Relaxed structures: MnFe2Co

In MnFe2Co, every Mn atom was replaced by Ni or Pd. Each began in the structure of MnFe2Co, and the atoms and the lattice relaxed within its symmetry.

MnFe2Co (P3m1), relaxed in r2SCAN+rVV10 (VASP):
{"group": "P3m1", "cell": {"a": 2.434, "c": 7.741}, "sites": [["Co", "1c", "2/3", "1/3", 0.2496], ["Fe", "1a", 0, 0, 0.5028], ["Fe", "1c", "2/3", "1/3", 0.7501], ["Mn", "1a", 0, 0, 0.9975]]}

PdFe2Co (P3m1), spin-polarized, unstable to distortion according to a learned potential, relaxed in r2SCAN+rVV10 (VASP):
{"group": "P3m1", "cell": {"a": 2.659, "c": 8.252}, "sites": [["Co", "1c", "2/3", "1/3", 0.2655], ["Fe", "1a", 0, 0, 0.4909], ["Fe", "1c", "2/3", "1/3", 0.7409], ["Pd", "1a", 0, 0, 0.0027]]}

PdFe2Co (P3m1), held on the lattice of MnFe2Co, spin-polarized, relaxed in PBEsol (VASP) (doubtful):
{"group": "P3m1", "cell": {"a": 2.433, "c": 7.734}, "sites": [["Co", "1c", "2/3", "1/3", 0.2688], ["Fe", "1a", 0, 0, 0.5019], ["Fe", "1c", "2/3", "1/3", 0.7299], ["Pd", "1a", 0, 0, 0.9993]]}
